Crystal record: KScBi2O6 (R3)

This crystal was derived from NaScBi2O6 (R3) by replacing Na by K.

Structure relaxed by PBEsol in the program VASP. Relaxed separately: the hybrid HSE06 (VASP), the machine-learned potential SevenNet-0 and r2SCAN (VASP).

Computing times, on virtual CPUs of a shared AMD EPYC server
Method | k-points | One run
PBEsol (VASP) | 5×5×5 | 2.9 min on 1 CPU
TM (VASP) | 5×5×5 | 2.5 min on 12 CPUs
r2SCAN (VASP) | 5×5×5 | 3.5 min on 2 CPUs
revPBE0 (VASP) | 3×3×3 | 4.2 min on 16 CPUs
HSE06 (VASP) | 3×3×3 | 11 min on 16 CPUs
SevenNet-0 | n/a | under 1 s on 1 CPU
One run is the wall time to compute the 10-atom cell from scratch, at fixed geometry with those k-points, plus any analysis of its bands, orbitals and charges, which differs between methods. Semilocal runs correct the energies, forces and stresses of HSE06 (VASP) for a coarse k-mesh, and a single run's time leaves them out.

Spin-orbit coupling is left out of the properties listed below, though the crystal holds Bi. The HSE06 k-mesh is coarse, which can put its gap about 0.05 eV off.

Property | PBEsol | HSE06 | SevenNet-0 | r2SCAN
Band gap (eV) | 0.49 | 1.54 | n/a | 0.78
Formation energy (eV/atom) | −1.817 | −1.742 | −1.768 | −1.901
Volume per atom (Å³) | 14.90 | 14.97 | 15.49 | 15.04
Bulk modulus (GPa) | 107 | n/a | 87 | 107
Harmonic-mean electron mass (m_e) | 0.417 | n/a | n/a | 0.374
Harmonic-mean hole mass (m_e) | 1.07 | n/a | n/a | 1.10

In PBEsol the gap is indirect; the valence edge is mainly O p; the conduction edge is mainly O p and Bi s. revPBE0 typically makes a semiconductor's gap 0.6 eV too wide. The hybrid revPBE0 in the program VASP disagrees on the band gap, giving 1.95 eV.

At 0 K, PBEsol finds no imaginary vibration at the zone centre.

The crystal is trigonal (R3). Its primitive cell in fractional coordinates:
a, b, c = 6.222, 6.222, 6.222 Å; α, β, γ = 54.61°, 54.61°, 54.61°
O 0.5686 0.8559 0.1867
O 0.8559 0.1867 0.5686
O 0.1867 0.5686 0.8559
O 0.4761 0.0788 0.6082
O 0.0788 0.6082 0.4761
O 0.6082 0.4761 0.0788
K 0.0133 0.0133 0.0133
Sc 0.4802 0.4802 0.4802
Bi 0.7886 0.7886 0.7886
Bi 0.2745 0.2745 0.2745

K has 6 O at 2.56 to 2.87 Å; Sc has 6 O at 2.12 to 2.15 Å; Bi has 6 O at 2.10 to 2.38 Å.